Ca2MnNbO6 (P4/mmm)

Ca2MnNbO6 was built from Ca2TiNbO6 (P4/mmm; itself made from SrTiO3 by substitution) by replacing Ti by Mn.

VASP relaxed the cell in PBE, with PBE PAW potentials (O, Ca_sv, Mn_pv, Nb_sv), a 520 eV cutoff, Gaussian smearing of 0.1 eV. That geometry also served for r2SCAN (VASP). A copy was also relaxed with the machine-learned potential CHGNet 0.3.0.

Computing times, on virtual CPUs of a shared server
Method | k-points | One run
PBE (VASP) | 8×8×4 | 2.3 min on 8 CPUs
r2SCAN (VASP) | 8×8×4 | 14 min on 6 CPUs
CHGNet 0.3.0 | n/a | under 1 s on 1 CPU
One run is the wall time to compute the 10-atom cell from scratch, at fixed geometry with those k-points, plus any analysis of its bands, orbitals and charges, which differs between methods.

A machine-learned potential finds that this structure, once disturbed, distorts and gains at least 95 meV per atom. PBE often misses the gap of magnetic compounds like this one. The formation energy's elemental references include antiferromagnetic fcc Mn. The density of states is a broadened average over interpolated bands, and can be 20% or more from the value at the Fermi level itself. The spins were started parallel, and another order may lie lower.

Formation energy (eV/atom): PBE gives −2.615
Spin moment per atom (μB): PBE gives 0.36, r2SCAN gives 0.38
Volume per atom (Å³): PBE gives 12.16, CHGNet 0.3.0 gives 12.70
Density of states at E_F (states/eV per atom): PBE gives 0.16, r2SCAN gives 0.09

It has no band gap in PBE, and the states at the Fermi level are mainly Mn d and Nb d.

At 0 K, CHGNet 0.3.0 finds it unstable, with imaginary vibration at the zone centre (down to 130i cm⁻¹).

The crystal is tetragonal (P4/mmm). Its primitive cell in extended XYZ format, in Å:
10
Lattice="3.9498 0 0 0 3.9498 0 0 0 7.7955" pbc="T T T"
O 0 1.975 0
O 1.975 0 0
O 1.975 1.975 5.864
O 0 1.975 3.898
O 1.975 0 3.898
O 1.975 1.975 1.931
Ca 0 0 6.147
Ca 0 0 1.648
Mn 1.975 1.975 0
Nb 1.975 1.975 3.898